Au3AgIn3Sb2 (I-4m2)

The starting structure is that of AuIn2 (Fm-3m), with 1/6 of the In replaced by Ag and 1/3 of the In replaced by Sb in one ordered arrangement.

r2SCAN: meta-GGA DFT (our DFT code), gave the structure
PBEsol: plane-wave DFT (our DFT code), relaxed for itself
PET-OMAD-S: machine-learned potential, relaxed for itself

Computing times, on virtual CPUs of a shared AMD EPYC server
Method | k-points | One run
r2SCAN (our DFT code) | 7×7×7 | 2 min on 1 CPU
r2SCAN (VASP) | 7×7×7 | not given
PBEsol (our DFT code) | 7×7×7 | 78 s on 1 CPU
MGGAC (VASP) | 7×7×7 | not given
r2SCAN+SOC (our DFT code) | 7×7×7 | 2.4 min on 2 CPUs
HSE06 (our DFT code) | 7×7×7 | 86 s on 16 CPUs
PET-OMAD-S | n/a | under 1 s on 1 CPU
One run is the wall time to compute the 9-atom cell from scratch, at fixed geometry with those k-points, plus any analysis of its bands, orbitals and charges, which differs between methods.

A machine-learned potential finds that this structure, once disturbed, distorts and gains at least 6 meV per atom. The density of states is a broadened average over interpolated bands, and can be 20% or more from the value at the Fermi level itself.

The crystal is tetragonal (I-4m2). Its primitive cell in POSCAR format:
Au3AgIn3Sb2
1.0
1.0897 -3.1567 -3.3395
1.0897 -3.1567 3.3395
-9.1797 -3.169 -3.3395
Ag In Sb Au
1 3 2 3
Direct
0.75 0.75 0.5
0.25 0.25 0.5
0.5925 0.9075 0.815
0.9075 0.5925 0.185
0.4186 0.0814 0.1628
0.0814 0.4186 0.8372
0 0 0
0.331 0.669 0.3379
0.669 0.331 0.6621

At 0 K, PBEsol finds no imaginary vibration at the zone centre.

Property | r2SCAN | PBEsol | PET-OMAD-S
Formation energy (eV/atom) | −0.121 | −0.103 | −0.104
Volume per atom (Å³) | 24.07 | 23.50 | 23.42
Bulk modulus (GPa) | n/a | 81 | 77
Density of states at E_F (states/eV per atom) | 0.27 | 0.28 | n/a
Highest phonon at Γ (cm⁻¹) | n/a | 153 | 152

It has no band gap in r2SCAN. It has none in HSE06 either.